Relaxed structures: CoAuAg2

In CoAuAg2, the spins of the Co atoms were started parallel, alternating in sign from one plane of Co to the next, or absent. Indices refer to the conventional cell of the ordered crystal (Pmm2). On the hexagonal axes of the simpler crystal in which Co and Au aren't told apart, (001) is of the type {10-10}, (010) is of the type {0001} and (100) is of the type {11-20}. The atoms, the lattice and the sizes of the moments relaxed in each state.

CoAuAg2 (Pmm2), spins alternating (001) planes, relaxed in PBEsol:
{"group": "Pmm2", "cell": {"a": 2.737, "b": 4.663, "c": 4.8}, "sites": [["Ag", "1b", 0, 0.5, 0.4966], ["Ag", "1d", 0.5, 0.5, 0.0088], ["Au", "1a", 0, 0, 0.8294], ["Co", "1c", 0.5, 0, 0.3318]]}

CoAuAg2 (Pmm2), spins alternating (010) planes, relaxed in PBEsol:
{"group": "Pmm2", "cell": {"a": 2.734, "b": 4.649, "c": 4.818}, "sites": [["Ag", "1b", 0, 0.5, 0.4979], ["Ag", "1d", 0.5, 0.5, 0.0105], ["Au", "1a", 0, 0, 0.8278], ["Co", "1c", 0.5, 0, 0.3306]]}

CoAuAg2 (Pmm2), spins alternating (100) planes, relaxed in PBEsol:
{"group": "Pmm2", "cell": {"a": 2.774, "b": 4.643, "c": 4.756}, "sites": [["Ag", "1b", 0, 0.5, 0.5057], ["Ag", "1d", 0.5, 0.5, 0.9931], ["Au", "1a", 0, 0, 0.1686], ["Co", "1c", 0.5, 0, 0.666]]}

CoAuAg2 (Pmm2), no spin, relaxed in PBEsol:
{"group": "Pmm2", "cell": {"a": 2.742, "b": 4.638, "c": 4.749}, "sites": [["Ag", "1b", 0, 0.5, 0.4933], ["Ag", "1d", 0.5, 0.5, 0.0067], ["Au", "1a", 0, 0, 0.831], ["Co", "1c", 0.5, 0, 0.3357]]}
